Relaxed structures: Pb2CGe

Biaxial strain was applied to Pb2CGe in the (100) plane. Positive strain is tensile. Indices refer to the conventional cell of the ordered crystal (Cm). The atoms and the rest of the lattice relaxed, so that the only stress is the imposed one.

Pb2CGe (Cm), -1% biaxial strain in the (100) plane, relaxed in PBEsol:
{"group": "Cm", "cell": {"a": 13.984, "b": 3.585, "c": 11.354, "beta": 98.63}, "sites": [["C", "2a", 0.1267, 0.5, 0.625], ["C", "2a", 0.2594, 0, 0.4103], ["C", "2a", 0.4865, 0.5, 0.3771], ["Ge", "2a", 0.1816, 0.5, 0.0714], ["Ge", "2a", 0.3126, 0, 0.0744], ["Ge", "2a", 0.4001, 0.5, 0.7419], ["Pb", "2a", 0.033, 0, 0.5786], ["Pb", "2a", 0.1189, 0, 0.273], ["Pb", "2a", 0.208, 0.5, 0.8172], ["Pb", "2a", 0.2567, 0.5, 0.5272], ["Pb", "2a", 0.3921, 0, 0.3131], ["Pb", "2a", 0.4745, 0, 0.9407]]}

Pb2CGe (Cm), -2% biaxial strain in the (100) plane, relaxed in PBEsol:
{"group": "Cm", "cell": {"a": 14.089, "b": 3.549, "c": 11.239, "beta": 98.29}, "sites": [["C", "2a", 0.1267, 0.5, 0.6255], ["C", "2a", 0.2595, 0, 0.4089], ["C", "2a", 0.4868, 0.5, 0.3769], ["Ge", "2a", 0.1817, 0.5, 0.0718], ["Ge", "2a", 0.3126, 0, 0.073], ["Ge", "2a", 0.3991, 0.5, 0.7414], ["Pb", "2a", 0.0327, 0, 0.5797], ["Pb", "2a", 0.1191, 0, 0.273], ["Pb", "2a", 0.208, 0.5, 0.8181], ["Pb", "2a", 0.2565, 0.5, 0.528], ["Pb", "2a", 0.3924, 0, 0.3119], ["Pb", "2a", 0.4748, 0, 0.9417]]}

Pb2CGe (Cm), -3% biaxial strain in the (100) plane, relaxed in PBEsol:
{"group": "Cm", "cell": {"a": 14.193, "b": 3.513, "c": 11.124, "beta": 97.95}, "sites": [["C", "2a", 0.1266, 0.5, 0.626], ["C", "2a", 0.2597, 0, 0.4074], ["C", "2a", 0.4871, 0.5, 0.3767], ["Ge", "2a", 0.182, 0.5, 0.0724], ["Ge", "2a", 0.3128, 0, 0.0715], ["Ge", "2a", 0.3981, 0.5, 0.7412], ["Pb", "2a", 0.0323, 0, 0.5808], ["Pb", "2a", 0.1193, 0, 0.2731], ["Pb", "2a", 0.2077, 0.5, 0.8188], ["Pb", "2a", 0.2563, 0.5, 0.5287], ["Pb", "2a", 0.3927, 0, 0.3106], ["Pb", "2a", 0.4754, 0, 0.9428]]}

Pb2CGe (Cm), -3% biaxial strain in the (100) plane, other dimensions held, relaxed in PBEsol:
{"group": "Cm", "cell": {"a": 13.867, "b": 3.513, "c": 11.125, "beta": 98.65}, "sites": [["C", "2a", 0.1268, 0.5, 0.6257], ["C", "2a", 0.2586, 0, 0.4072], ["C", "2a", 0.4861, 0.5, 0.3766], ["Ge", "2a", 0.1823, 0.5, 0.0746], ["Ge", "2a", 0.3141, 0, 0.0696], ["Ge", "2a", 0.3993, 0.5, 0.7438], ["Pb", "2a", 0.0312, 0, 0.5803], ["Pb", "2a", 0.1168, 0, 0.2709], ["Pb", "2a", 0.2075, 0.5, 0.8201], ["Pb", "2a", 0.2572, 0.5, 0.5281], ["Pb", "2a", 0.3911, 0, 0.3093], ["Pb", "2a", 0.4791, 0, 0.9439]]}
